Relaxed structures: SnPtS2Se2

In SnPtS2Se2, every Pt atom was replaced by Zr, Nb or Hf. Each began in the structure of SnPtS2Se2, and the atoms and the lattice relaxed within its symmetry.

SnPtS2Se2 (P3m1), relaxed in PBE+D3(BJ) (our DFT code):
{"group": "P3m1", "cell": {"a": 3.697, "c": 11.026}, "sites": [["Pt", "1c", "2/3", "1/3", 0.1328], ["S", "1b", "1/3", "2/3", 0.2386], ["S", "1c", "2/3", "1/3", 0.7603], ["Se", "1a", 0, 0, 0.0142], ["Se", "1a", 0, 0, 0.4783], ["Sn", "1b", "1/3", "2/3", 0.626]]}

SnPtS2Se2 (P3m1), relaxed in optB88-vdW (CP2K):
{"group": "P3m1", "cell": {"a": 3.756, "c": 11.447}, "sites": [["Pt", "1c", "2/3", "1/3", 0.1312], ["S", "1b", "1/3", "2/3", 0.235], ["S", "1c", "2/3", "1/3", 0.7586], ["Se", "1a", 0, 0, 0.0151], ["Se", "1a", 0, 0, 0.4832], ["Sn", "1b", "1/3", "2/3", 0.6269]]}

SnZrS2Se2 (P3m1), relaxed in PBE+D3(BJ) (our DFT code):
{"group": "P3m1", "cell": {"a": 3.718, "c": 11.92}, "sites": [["S", "1b", "1/3", "2/3", 0.2499], ["S", "1c", "2/3", "1/3", 0.7512], ["Se", "1a", 0, 0, 0.4916], ["Se", "1a", 0, 0, 0.996], ["Sn", "1b", "1/3", "2/3", 0.628], ["Zr", "1c", "2/3", "1/3", 0.1332]]}

SnZrS2Se2 (P3m1), relaxed in optB88-vdW (CP2K):
{"group": "P3m1", "cell": {"a": 3.789, "c": 12.162}, "sites": [["S", "1b", "1/3", "2/3", 0.2462], ["S", "1c", "2/3", "1/3", 0.751], ["Se", "1a", 0, 0, 0.4935], ["Se", "1a", 0, 0, 0.9985], ["Sn", "1b", "1/3", "2/3", 0.6283], ["Zr", "1c", "2/3", "1/3", 0.1325]]}

SnNbS2Se2 (P3m1), relaxed in PBE+D3(BJ) (our DFT code):
{"group": "P3m1", "cell": {"a": 3.574, "c": 11.941}, "sites": [["Nb", "1c", "2/3", "1/3", 0.1332], ["S", "1b", "1/3", "2/3", 0.2523], ["S", "1c", "2/3", "1/3", 0.7544], ["Se", "1a", 0, 0, 0.487], ["Se", "1a", 0, 0, 0.996], ["Sn", "1b", "1/3", "2/3", 0.6271]]}

SnNbS2Se2 (P3m1), relaxed in optB88-vdW (CP2K):
{"group": "P3m1", "cell": {"a": 3.656, "c": 12.244}, "sites": [["Nb", "1c", "2/3", "1/3", 0.1323], ["S", "1b", "1/3", "2/3", 0.2478], ["S", "1c", "2/3", "1/3", 0.7529], ["Se", "1a", 0, 0, 0.4907], ["Se", "1a", 0, 0, 0.9986], ["Sn", "1b", "1/3", "2/3", 0.6277]]}

SnHfS2Se2 (P3m1), relaxed in PBE+D3(BJ) (our DFT code):
{"group": "P3m1", "cell": {"a": 3.705, "c": 11.984}, "sites": [["Hf", "1c", "2/3", "1/3", 0.1324], ["S", "1b", "1/3", "2/3", 0.248], ["S", "1c", "2/3", "1/3", 0.7514], ["Se", "1a", 0, 0, 0.4925], ["Se", "1a", 0, 0, 0.9974], ["Sn", "1b", "1/3", "2/3", 0.6284]]}

SnHfS2Se2 (P3m1), relaxed in optB88-vdW (CP2K):
{"group": "P3m1", "cell": {"a": 3.767, "c": 12.178}, "sites": [["Hf", "1c", "2/3", "1/3", 0.1312], ["S", "1b", "1/3", "2/3", 0.2434], ["S", "1c", "2/3", "1/3", 0.7522], ["Se", "1a", 0, 0, 0.4941], ["Se", "1a", 0, 0, 0.9999], ["Sn", "1b", "1/3", "2/3", 0.6292]]}

SnHfS2Se2 (P3m1), held on the lattice of SnPtS2Se2, relaxed in PBE+D3(BJ) (our DFT code):
{"group": "P3m1", "cell": {"a": 3.698, "c": 11.024}, "sites": [["Hf", "1c", "2/3", "1/3", 0.1322], ["S", "1b", "1/3", "2/3", 0.2555], ["S", "1c", "2/3", "1/3", 0.7606], ["Se", "1a", 0, 0, 0.4842], ["Se", "1a", 0, 0, 0.9879], ["Sn", "1b", "1/3", "2/3", 0.6296]]}

SnHfS2Se2 (P3m1), held on the lattice of SnPtS2Se2, relaxed in optB88-vdW (CP2K):
{"group": "P3m1", "cell": {"a": 3.757, "c": 11.45}, "sites": [["Hf", "1c", "2/3", "1/3", 0.1318], ["S", "1b", "1/3", "2/3", 0.2499], ["S", "1c", "2/3", "1/3", 0.7585], ["Se", "1a", 0, 0, 0.4872], ["Se", "1a", 0, 0, 0.9934], ["Sn", "1b", "1/3", "2/3", 0.6294]]}
